Relaxed structures: Y3Tl

Biaxial strain was applied to Y3Tl in the (111) plane. Positive strain is tensile. The atoms and the rest of the lattice relaxed, so that the only stress is the imposed one.

Y3Tl (Pm-3m), relaxed in r2SCAN (our DFT code):
{"group": "Pm-3m", "cell": {"a": 4.857}, "sites": [["Tl", "1a", 0, 0, 0], ["Y", "3c", 0, 0.5, 0.5]]}

Y3Tl (Pm-3m), relaxed in OFR2 (VASP):
{"group": "Pm-3m", "cell": {"a": 4.807}, "sites": [["Tl", "1a", 0, 0, 0], ["Y", "3c", 0, 0.5, 0.5]]}

Y3Tl (Pm-3m), relaxed in TPSS (VASP):
{"group": "Pm-3m", "cell": {"a": 4.836}, "sites": [["Tl", "1a", 0, 0, 0], ["Y", "3c", 0, 0.5, 0.5]]}

Y3Tl (Pm-3m), -1.5% biaxial strain in the (111) plane, relaxed in r2SCAN (our DFT code):
{"group": "R-3m", "cell": {"a": 6.767, "c": 8.504}, "sites": [["Tl", "3a", 0, 0, 0], ["Y", "9e", 0, 0.5, 0]]}

Y3Tl (Pm-3m), -1.5% biaxial strain in the (111) plane, relaxed in PBEsol (our DFT code):
{"group": "R-3m", "cell": {"a": 6.663, "c": 8.368}, "sites": [["Tl", "3a", 0, 0, 0], ["Y", "9e", 0, 0.5, 0]]}

Y3Tl (Pm-3m), -1.5% biaxial strain in the (111) plane, relaxed in OFR2 (VASP):
{"group": "R-3m", "cell": {"a": 6.697, "c": 8.414}, "sites": [["Tl", "3a", 0, 0, 0], ["Y", "9e", 0, 0.5, 0]]}

Y3Tl (Pm-3m), -1.5% biaxial strain in the (111) plane, relaxed in TPSS (VASP):
{"group": "R-3m", "cell": {"a": 6.736, "c": 8.454}, "sites": [["Tl", "3a", 0, 0, 0], ["Y", "9e", 0, 0.5, 0]]}

Y3Tl (Pm-3m), -1.5% biaxial strain in the (111) plane, relaxed in HSE06 (our DFT code):
{"group": "R-3m", "cell": {"a": 6.798, "c": 8.55}, "sites": [["Tl", "3a", 0, 0, 0], ["Y", "9e", 0, 0.5, 0]]}

Y3Tl (Pm-3m), -1.5% biaxial strain in the (111) plane, relaxed in LDA (CP2K):
{"group": "R-3m", "cell": {"a": 6.558, "c": 8.243}, "sites": [["Tl", "3a", 0, 0, 0], ["Y", "9e", 0, 0.5, 0]]}

Y3Tl (Pm-3m), -0.75% biaxial strain in the (111) plane, relaxed in r2SCAN (our DFT code):
{"group": "R-3m", "cell": {"a": 6.818, "c": 8.457}, "sites": [["Tl", "3a", 0, 0, 0], ["Y", "9e", 0, 0.5, 0]]}

Y3Tl (Pm-3m), -0.75% biaxial strain in the (111) plane, relaxed in PBEsol (our DFT code):
{"group": "R-3m", "cell": {"a": 6.714, "c": 8.326}, "sites": [["Tl", "3a", 0, 0, 0], ["Y", "9e", 0, 0.5, 0]]}

Y3Tl (Pm-3m), -0.75% biaxial strain in the (111) plane, relaxed in OFR2 (VASP):
{"group": "R-3m", "cell": {"a": 6.748, "c": 8.37}, "sites": [["Tl", "3a", 0, 0, 0], ["Y", "9e", 0, 0.5, 0]]}

Y3Tl (Pm-3m), -0.75% biaxial strain in the (111) plane, relaxed in TPSS (VASP):
{"group": "R-3m", "cell": {"a": 6.788, "c": 8.414}, "sites": [["Tl", "3a", 0, 0, 0], ["Y", "9e", 0, 0.5, 0]]}

Y3Tl (Pm-3m), -0.75% biaxial strain in the (111) plane, relaxed in HSE06 (our DFT code):
{"group": "R-3m", "cell": {"a": 6.85, "c": 8.5}, "sites": [["Tl", "3a", 0, 0, 0], ["Y", "9e", 0, 0.5, 0]]}

Y3Tl (Pm-3m), -0.75% biaxial strain in the (111) plane, relaxed in LDA (CP2K):
{"group": "R-3m", "cell": {"a": 6.608, "c": 8.199}, "sites": [["Tl", "3a", 0, 0, 0], ["Y", "9e", 0, 0.5, 0]]}

Y3Tl (Pm-3m), +0.75% biaxial strain in the (111) plane, relaxed in r2SCAN (our DFT code):
{"group": "R-3m", "cell": {"a": 6.921, "c": 8.369}, "sites": [["Tl", "3a", 0, 0, 0], ["Y", "9e", 0, 0.5, 0]]}

Y3Tl (Pm-3m), +0.75% biaxial strain in the (111) plane, relaxed in PBEsol (our DFT code):
{"group": "R-3m", "cell": {"a": 6.816, "c": 8.245}, "sites": [["Tl", "3a", 0, 0, 0], ["Y", "9e", 0, 0.5, 0]]}

Y3Tl (Pm-3m), +0.75% biaxial strain in the (111) plane, relaxed in OFR2 (VASP):
{"group": "R-3m", "cell": {"a": 6.85, "c": 8.285}, "sites": [["Tl", "3a", 0, 0, 0], ["Y", "9e", 0, 0.5, 0]]}

Y3Tl (Pm-3m), +0.75% biaxial strain in the (111) plane, relaxed in TPSS (VASP):
{"group": "R-3m", "cell": {"a": 6.89, "c": 8.338}, "sites": [["Tl", "3a", 0, 0, 0], ["Y", "9e", 0, 0.5, 0]]}

Y3Tl (Pm-3m), +0.75% biaxial strain in the (111) plane, relaxed in HSE06 (our DFT code):
{"group": "R-3m", "cell": {"a": 6.953, "c": 8.407}, "sites": [["Tl", "3a", 0, 0, 0], ["Y", "9e", 0, 0.5, 0]]}

Y3Tl (Pm-3m), +0.75% biaxial strain in the (111) plane, relaxed in LDA (CP2K):
{"group": "R-3m", "cell": {"a": 6.708, "c": 8.113}, "sites": [["Tl", "3a", 0, 0, 0], ["Y", "9e", 0, 0.5, 0]]}

Y3Tl (Pm-3m), +1.5% biaxial strain in the (111) plane, relaxed in r2SCAN (our DFT code):
{"group": "R-3m", "cell": {"a": 6.973, "c": 8.327}, "sites": [["Tl", "3a", 0, 0, 0], ["Y", "9e", 0, 0.5, 0]]}

Y3Tl (Pm-3m), +1.5% biaxial strain in the (111) plane, relaxed in PBEsol (our DFT code):
{"group": "R-3m", "cell": {"a": 6.866, "c": 8.204}, "sites": [["Tl", "3a", 0, 0, 0], ["Y", "9e", 0, 0.5, 0]]}

Y3Tl (Pm-3m), +1.5% biaxial strain in the (111) plane, relaxed in LDA (VASP):
{"group": "R-3m", "cell": {"a": 6.773, "c": 8.086}, "sites": [["Tl", "3a", 0, 0, 0], ["Y", "9e", 0, 0.5, 0]]}

Y3Tl (Pm-3m), +1.5% biaxial strain in the (111) plane, relaxed in OFR2 (VASP):
{"group": "R-3m", "cell": {"a": 6.901, "c": 8.243}, "sites": [["Tl", "3a", 0, 0, 0], ["Y", "9e", 0, 0.5, 0]]}

Y3Tl (Pm-3m), +1.5% biaxial strain in the (111) plane, relaxed in TPSS (VASP):
{"group": "R-3m", "cell": {"a": 6.941, "c": 8.3}, "sites": [["Tl", "3a", 0, 0, 0], ["Y", "9e", 0, 0.5, 0]]}

Y3Tl (Pm-3m), +1.5% biaxial strain in the (111) plane, relaxed in HSE06 (our DFT code):
{"group": "R-3m", "cell": {"a": 7.005, "c": 8.364}, "sites": [["Tl", "3a", 0, 0, 0], ["Y", "9e", 0, 0.5, 0]]}

Y3Tl (Pm-3m), +1.5% biaxial strain in the (111) plane, other dimensions held, relaxed in r2SCAN (our DFT code):
{"group": "R-3m", "cell": {"a": 6.973, "c": 8.414}, "sites": [["Tl", "3a", 0, 0, 0], ["Y", "9e", 0, 0.5, 0]]}

Y3Tl (Pm-3m), +1.5% biaxial strain in the (111) plane, other dimensions held, relaxed in PBEsol (our DFT code):
{"group": "R-3m", "cell": {"a": 6.866, "c": 8.285}, "sites": [["Tl", "3a", 0, 0, 0], ["Y", "9e", 0, 0.5, 0]]}

Y3Tl (Pm-3m), +1.5% biaxial strain in the (111) plane, other dimensions held, relaxed in OFR2 (VASP):
{"group": "R-3m", "cell": {"a": 6.901, "c": 8.327}, "sites": [["Tl", "3a", 0, 0, 0], ["Y", "9e", 0, 0.5, 0]]}

Y3Tl (Pm-3m), +1.5% biaxial strain in the (111) plane, other dimensions held, relaxed in TPSS (VASP):
{"group": "R-3m", "cell": {"a": 6.941, "c": 8.376}, "sites": [["Tl", "3a", 0, 0, 0], ["Y", "9e", 0, 0.5, 0]]}

Y3Tl (Pm-3m), +1.5% biaxial strain in the (111) plane, other dimensions held, relaxed in HSE06 (our DFT code):
{"group": "R-3m", "cell": {"a": 7.005, "c": 8.453}, "sites": [["Tl", "3a", 0, 0, 0], ["Y", "9e", 0, 0.5, 0]]}

Y3Tl (Pm-3m), +1.5% biaxial strain in the (111) plane, other dimensions held, relaxed in LDA (CP2K):
{"group": "R-3m", "cell": {"a": 6.758, "c": 8.154}, "sites": [["Tl", "3a", 0, 0, 0], ["Y", "9e", 0, 0.5, 0]]}
